Crystal record: MnNiSiO4 (Pnma)

The starting structure is that of MnFeSiO4 (Pnma), with Fe replaced by Ni.

Method
VASP relaxed the atoms and the lattice in PBE+U, with PBE PAW potentials (O, Si, Mn_pv, Ni_pv), a 520 eV cutoff, Gaussian smearing of 0.05 eV, U = 3.9 eV on Mn d, U = 6.2 eV on Ni d and 2×4×5 k-points along the computed cell's own vectors. r2SCAN was run once at that geometry, with no U, from the same starting spins. The spins are collinear and spin–orbit coupling is left out, so no moment has an orbital part. An atom's moment is the part within a sphere round it, so the atoms' moments needn't add up to the cell's. In a test, such moments on V to Ni lay typically 0.2 to 0.4 μB from measured ordered moments. In a test, a search of spin orders like the one below ended with antiparallel spins for three in four known antiferromagnets, and with parallel ones for seven in eight ferromagnets.

Computing times, on virtual CPUs of a shared Intel Xeon server
Method | k-points | Work | Runs | Total CPU time
PBE+U (VASP) | 2×4×5 | 1 cell of 28 atoms, relaxed | 6 | 4 h
r2SCAN (VASP) | 2×4×5 | 1 cell of 28 atoms, fixed geometry | 1 | 91 min
A total includes any relaxation, mostly from another method's geometry, and further runs for band edges, spin states, other properties or references, whose cells and meshes can differ.

The PBE+U formation energy is against the pure elements, each relaxed by the same method but with no U on Mn or Ni. It includes the fitted corrections of Wang et al. (2021) that the Materials Project uses: −0.687 eV for each O, −1.668 eV for each Mn and −2.541 eV for each Ni. In a test on known compounds, such values lay typically 0.05 eV per atom from measured enthalpies, and over 0.18 in one case of ten. It doesn't show whether the crystal is stable against other compounds.

Structure
The crystal is orthorhombic (Pnma). Its 28-atom cell in JSON:
{"lattice_angstrom": [[10.323, 0.0, 0.0], [0.0, 6.1332, 0.0], [0.0, 0.0, 4.9225]], "species": ["O", "O", "O", "O", "O", "O", "O", "O", "O", "O", "O", "O", "O", "O", "O", "O", "Si", "Si", "Si", "Si", "Mn", "Mn", "Mn", "Mn", "Ni", "Ni", "Ni", "Ni"], "fractional": [[0.3304, 0.9638, 0.7837], [0.8304, 0.5362, 0.7163], [0.6696, 0.4638, 0.2163], [0.1696, 0.0362, 0.2837], [0.6696, 0.0362, 0.2163], [0.1696, 0.4638, 0.2837], [0.3304, 0.5362, 0.7837], [0.8304, 0.9638, 0.7163], [0.0495, 0.75, 0.6956], [0.5495, 0.75, 0.8044], [0.9505, 0.25, 0.3044], [0.4505, 0.25, 0.1956], [0.3989, 0.75, 0.2652], [0.8989, 0.75, 0.2348], [0.6011, 0.25, 0.7348], [0.1011, 0.25, 0.7652], [0.3991, 0.75, 0.9328], [0.8991, 0.75, 0.5672], [0.6009, 0.25, 0.0672], [0.1009, 0.25, 0.4328], [0.5, 0.0, 0.5], [0.0, 0.5, 0.0], [0.5, 0.5, 0.5], [0.0, 0.0, 0.0], [0.2238, 0.75, 0.4939], [0.7238, 0.75, 0.0061], [0.7762, 0.25, 0.5061], [0.2762, 0.25, 0.9939]]}

Spin moments in μB, in the same order of atoms:
PBE+U: 0.02 0.02 −0.02 −0.02 0.02 0.02 −0.02 −0.02 0.02 −0.02 0.02 −0.02 0.02 −0.02 0.02 −0.02 0.00 0.00 0.00 0.00 4.62 4.62 −4.62 −4.62 1.81 −1.81 1.81 −1.81
r2SCAN: 0.03 0.03 −0.03 −0.03 0.03 0.03 −0.03 −0.03 0.03 −0.03 0.03 −0.03 0.03 −0.03 0.03 −0.03 0.00 0.00 0.00 0.00 4.53 4.54 −4.54 −4.53 1.70 −1.70 1.70 −1.70

Results
Property | Method and value
Net spin moment of the 28-atom cell | PBE+U gives 0.00 μB, r2SCAN gives 0.00 μB
Formation energy | PBE+U gives −2.330 eV/atom
Volume | PBE+U gives 11.13 Å³ per atom

In PBE+U the state given has antiparallel spins that cancel, and a gap at the computed k-points. Its spins started with sizes of 5 μB on Mn and 3 μB on Ni. The crystal was first relaxed from a start with parallel spins, and two other patterns of signs were then tried at that geometry. The lower lay 17 meV per atom of Mn or Ni below the first state, so it was relaxed in its turn and is the one given. The first had parallel spins, with a net moment of 28.00 μB for this cell. An order that wasn't tried may lie lower. The relaxation kept the symmetry of the atoms and their starting spins. Any distortions of under 0.02 Å were then averaged out.